Relaxed structures: BaPbCo2O6

In BaPbCo2O6, the spins of the Co atoms were started parallel, alternating in sign from one plane of Co to the next, or absent. The atoms, the lattice and the sizes of the moments relaxed in each state.

BaPbCo2O6 (P-6m2), spins ferromagnetic, unstable to distortion according to a learned potential, relaxed in r2SCAN (VASP):
{"group": "P-6m2", "cell": {"a": 5.561, "c": 4.693}, "sites": [["Ba", "1e", "2/3", "1/3", 0], ["Co", "2h", "1/3", "2/3", 0.2445], ["O", "3j", 0.1807, 0.3614, 0], ["O", "3k", 0.0351, 0.5175, 0.5], ["Pb", "1b", 0, 0, 0.5]]}

BaPbCo2O6 (P-6m2), spins ferromagnetic, unstable to distortion according to a learned potential, relaxed in PBEsol (VASP):
{"group": "P-6m2", "cell": {"a": 5.5, "c": 4.691}, "sites": [["Ba", "1e", "2/3", "1/3", 0], ["Co", "2h", "1/3", "2/3", 0.2488], ["O", "3j", 0.1809, 0.3618, 0], ["O", "3k", 0.0309, 0.5154, 0.5], ["Pb", "1b", 0, 0, 0.5]]}

BaPbCo2O6 (P-6m2), no spin, relaxed in r2SCAN (VASP):
{"group": "P-6m2", "cell": {"a": 5.529, "c": 4.751}, "sites": [["Ba", "1e", "2/3", "1/3", 0], ["Co", "2h", "1/3", "2/3", 0.2495], ["O", "3j", 0.1826, 0.3651, 0], ["O", "3k", 0.0335, 0.5168, 0.5], ["Pb", "1b", 0, 0, 0.5]]}

BaPbCo2O6 (P-6m2), no spin, relaxed in PBEsol (VASP):
{"group": "P-6m2", "cell": {"a": 5.495, "c": 4.686}, "sites": [["Ba", "1e", "2/3", "1/3", 0], ["Co", "2h", "1/3", "2/3", 0.2495], ["O", "3j", 0.1809, 0.3618, 0], ["O", "3k", 0.0303, 0.5152, 0.5], ["Pb", "1b", 0, 0, 0.5]]}
